Relaxed structures: Be2SnSiAs4

The amount of Bi in Be2SnSiAs4 was varied, by putting it in place of one As atom in cells of 40, 16 and 8 atoms. In each cell the atoms and the lattice relaxed.

Be2SnSiAs4 (I-4), relaxed in HSE06:
{"group": "I-4", "cell": {"a": 5.464, "c": 10.955}, "sites": [["As", "8g", 0.2159, 0.2302, 0.8679], ["Be", "2a", 0, 0, 0], ["Be", "2d", 0, 0.5, 0.75], ["Si", "2c", 0, 0.5, 0.25], ["Sn", "2b", 0, 0, 0.5]]}

Be2SnSiAs4 (I-4), relaxed in PBEsol:
{"group": "I-4", "cell": {"a": 5.447, "c": 10.932}, "sites": [["As", "8g", 0.2128, 0.2296, 0.8676], ["Be", "2a", 0, 0, 0], ["Be", "2d", 0, 0.5, 0.75], ["Si", "2c", 0, 0.5, 0.25], ["Sn", "2b", 0, 0, 0.5]]}

Be2SnSiAs4 (I-4), relaxed in r2SCAN+D3(BJ)+SOC:
{"group": "I-4", "cell": {"a": 5.444, "c": 10.913}, "sites": [["As", "8g", 0.2154, 0.2299, 0.8678], ["Be", "2a", 0, 0, 0], ["Be", "2d", 0, 0.5, 0.75], ["Si", "2c", 0, 0.5, 0.25], ["Sn", "2b", 0, 0, 0.5]]}

Bi substituting for As in Be2SnSiAs4 (I-4), 5% Bi, relaxed in HSE06:
40
Lattice="-8.243 -2.7513 5.5095 2.7487 -8.2457 5.515 8.2455 2.7452 5.5103" pbc="T T T"
Si -0.009 -2.777 2.736
Be 2.743 -0.027 2.732
As -1.551 -1.515 4.025
As 1.55 -3.982 4.102
As 3.938 -1.485 4.055
Sn 0.08 -0.081 5.424
Sn 0 -5.514 5.513
Be -2.73 -2.764 5.501
Be 2.775 -2.744 5.537
Sn 5.466 0.001 5.535
Be 8.239 2.74 5.515
As 1.483 -7.063 6.968
As -6.995 -3.96 6.962
As 4.027 -3.96 6.968
As -1.462 -3.934 6.957
As -4.014 -1.621 6.969
As 1.521 -1.564 6.971
As 6.938 -1.572 6.956
Si -2.744 -5.476 8.247
Be 0.008 -2.726 8.238
Be 0.006 -8.252 8.262
Si 2.754 -5.511 8.258
Be 5.489 -2.779 8.28
Si 2.755 0.005 8.277
As -1.212 -6.768 9.531
As 4.335 -6.77 9.531
As 1.195 -4.198 9.512
As -4.273 -9.724 9.613
As 6.65 -4.258 9.613
As -1.197 -1.303 9.599
As 4.308 -1.277 9.568
Be -0.124 -5.383 10.876
Be 5.462 -5.507 11.047
Sn 2.736 -2.751 11.014
Sn -2.704 -8.259 11.055
As 6.744 -6.677 12.492
Bi 1.277 -6.596 12.474
As 4.234 -4.276 12.485
Si -0.069 -8.349 13.863
Be 2.889 -5.385 13.92

Bi substituting for As in Be2SnSiAs4 (I-4), 5% Bi, relaxed in PBEsol:
40
Lattice="-8.2179 -2.7421 5.4976 2.7409 -8.2198 5.5031 8.2204 2.736 5.4983" pbc="T T T"
Si -0.01 -2.77 2.73
Be 2.733 -0.031 2.726
As -1.563 -1.512 4.011
As 3.909 -1.485 4.042
As 1.558 -3.964 4.096
Sn 0.081 -0.081 5.41
Sn -0.001 -5.499 5.506
Be -2.721 -2.754 5.486
Be 2.769 -2.734 5.526
Sn 5.447 0 5.526
Be 8.215 2.729 5.502
As -1.461 -3.9 6.944
As 6.919 -1.588 6.946
As 1.485 -7.061 6.956
As -6.979 -3.932 6.95
As 4.014 -3.932 6.955
As -3.997 -1.637 6.957
As 1.521 -1.573 6.961
Be 0.007 -8.226 8.243
Si -2.735 -5.457 8.227
Si 2.747 -5.495 8.238
Be 0.007 -2.712 8.217
Be 5.473 -2.773 8.264
Si 2.748 0.007 8.259
As -1.193 -6.746 9.503
As 4.34 -6.748 9.503
As 1.176 -4.185 9.482
As 4.313 -1.271 9.544
As -4.274 -9.697 9.591
As 6.612 -4.249 9.592
As -1.176 -1.298 9.577
Be -0.13 -5.358 10.845
Sn -2.691 -8.235 11.033
Be 5.44 -5.493 11.024
Sn 2.727 -2.742 10.988
Bi 1.272 -6.555 12.453
As 6.72 -6.636 12.469
As 4.223 -4.277 12.459
Si -0.071 -8.327 13.836
Be 2.888 -5.361 13.9

Bi substituting for As in Be2SnSiAs4 (I-4), 5% Bi, relaxed in r2SCAN:
40
Lattice="-8.2593 -2.7564 5.52 2.7544 -8.2617 5.5257 8.262 2.7504 5.5211" pbc="T T T"
Si -0.009 -2.783 2.741
Be 2.748 -0.027 2.738
As -1.553 -1.521 4.03
As 1.551 -3.988 4.11
As 3.948 -1.49 4.062
Sn 0.08 -0.081 5.434
Sn 0 -5.525 5.526
Be -2.736 -2.77 5.511
Be 2.78 -2.749 5.548
Sn 5.477 0 5.547
Be 8.256 2.745 5.527
As 1.489 -7.076 6.983
As -7.01 -3.971 6.977
As 4.034 -3.969 6.982
As -1.468 -3.941 6.972
As -4.02 -1.624 6.984
As 1.526 -1.564 6.985
As 6.955 -1.574 6.971
Be 0.006 -8.268 8.277
Si -2.75 -5.485 8.262
Si 2.76 -5.522 8.273
Be 5.5 -2.785 8.296
Be 0.009 -2.731 8.254
Si 2.76 0.005 8.293
As -1.217 -6.779 9.547
As 4.342 -6.782 9.547
As 1.2 -4.207 9.528
As -4.278 -9.744 9.631
As 6.665 -4.268 9.632
As -1.201 -1.304 9.617
As 4.314 -1.278 9.586
Be -0.127 -5.391 10.891
Sn 2.742 -2.757 11.035
Sn -2.708 -8.276 11.077
Be 5.473 -5.517 11.069
As 6.756 -6.692 12.517
Bi 1.279 -6.608 12.499
As 4.244 -4.281 12.511
Si -0.07 -8.367 13.892
Be 2.899 -5.392 13.95

Bi substituting for As in Be2SnSiAs4 (I-4), 12.5% Bi, relaxed in HSE06:
16
Lattice="-2.7714 2.7647 5.5489 2.7761 -2.7813 5.5595 5.5502 5.5487 -0.0058" pbc="T T T"
Si 5.476 2.676 2.832
Si 0.009 2.76 2.762
Be 2.773 5.516 2.771
Be 2.913 0.108 2.874
As 1.589 1.512 4.093
As 3.956 4.002 4.098
Be 8.208 2.873 5.417
Sn 5.6 5.477 5.47
Be 2.772 2.759 5.579
Sn 0.027 5.509 5.586
As 4.059 1.537 7.019
Bi -1.495 1.657 7.015
As 1.508 3.937 7.023
As 7.037 3.966 7.008
As 1.244 1.295 9.629
As 4.314 4.218 9.638

Bi substituting for As in Be2SnSiAs4 (I-4), 12.5% Bi, relaxed in PBEsol:
16
Lattice="-2.7618 2.7548 5.5375 2.7667 -2.772 5.5485 5.535 5.5333 -0.0061" pbc="T T T"
Si 5.462 2.665 2.826
Si 0.008 2.752 2.754
Be 2.766 5.499 2.766
Be 2.913 0.115 2.877
As 1.599 1.514 4.081
As 3.926 3.986 4.083
Be 8.175 2.872 5.403
Sn 5.58 5.462 5.454
Be 2.766 2.749 5.566
Sn 0.033 5.488 5.577
As 4.045 1.55 7.006
Bi -1.49 1.672 7.008
As 1.513 3.905 7.011
As 7.013 3.941 6.998
As 1.226 1.288 9.608
As 4.32 4.204 9.617

Bi substituting for As in Be2SnSiAs4 (I-4), 12.5% Bi, relaxed in r2SCAN:
16
Lattice="-2.7765 2.7705 5.561 2.7819 -2.787 5.5718 5.5616 5.5608 -0.0055" pbc="T T T"
Si 5.486 2.679 2.84
Si 0.01 2.766 2.767
Be 2.779 5.527 2.777
Be 2.924 0.112 2.883
As 1.591 1.517 4.101
As 3.965 4.008 4.107
Be 8.222 2.882 5.425
Sn 5.61 5.489 5.483
Be 2.778 2.765 5.592
Sn 0.029 5.52 5.599
As 4.066 1.538 7.035
Bi -1.499 1.662 7.032
As 1.514 3.946 7.041
As 7.053 3.977 7.024
As 1.249 1.297 9.649
As 4.322 4.229 9.658

Bi substituting for As in Be2SnSiAs4 (I-4), 25% Bi, relaxed in HSE06:
8
Lattice="-0.0037 -5.6239 0.0157 -5.6287 -0.0037 -0.004 2.8121 2.8297 -5.6364" pbc="T T T"
Bi -1.518 1.674 -4.158
As 1.507 -1.608 -4.134
Si -2.884 -0.098 -2.772
Be 0.132 -2.719 -2.713
As -4.397 -4.338 -1.475
As -1.246 -1.311 -1.478
Be -0.132 -5.523 -0.094
Sn -2.744 -2.909 -0.031

Bi substituting for As in Be2SnSiAs4 (I-4), 25% Bi, relaxed in PBEsol:
8
Lattice="-0.0083 -5.6066 0.016 -5.6112 -0.0083 -0.004 2.8058 2.8237 -5.6261" pbc="T T T"
As 1.503 -1.622 -4.122
Bi -1.512 1.686 -4.146
Si -2.876 -0.103 -2.769
Be 0.136 -2.705 -2.699
As -4.403 -4.332 -1.477
As -1.228 -1.305 -1.477
Be -0.143 -5.5 -0.098
Sn -2.736 -2.906 -0.033

Bi substituting for As in Be2SnSiAs4 (I-4), 25% Bi, relaxed in r2SCAN:
8
Lattice="-0.0035 -5.6372 0.0158 -5.6429 -0.0035 -0.0047 2.8184 2.8363 -5.6509" pbc="T T T"
Bi -1.523 1.679 -4.168
As 1.513 -1.613 -4.143
Si -2.893 -0.101 -2.779
Be 0.136 -2.723 -2.718
As -4.406 -4.349 -1.481
As -1.252 -1.313 -1.483
Be -0.135 -5.534 -0.098
Sn -2.75 -2.917 -0.029

Bi substituting for As in Be2SnSiAs4 (I-4), 25% Bi, relaxed in r2SCAN+D3(BJ)+SOC:
8
Lattice="-0.0047 -5.6081 0.0155 -5.6074 -0.0047 -0.001 2.805 2.8222 -5.6189" pbc="T T T"
As 1.504 -1.61 -4.119
Bi -1.509 1.677 -4.142
Si -2.874 -0.102 -2.76
Be 0.136 -2.708 -2.7
As -4.385 -4.329 -1.471
As -1.237 -1.307 -1.473
Be -0.135 -5.504 -0.096
Sn -2.734 -2.902 -0.029
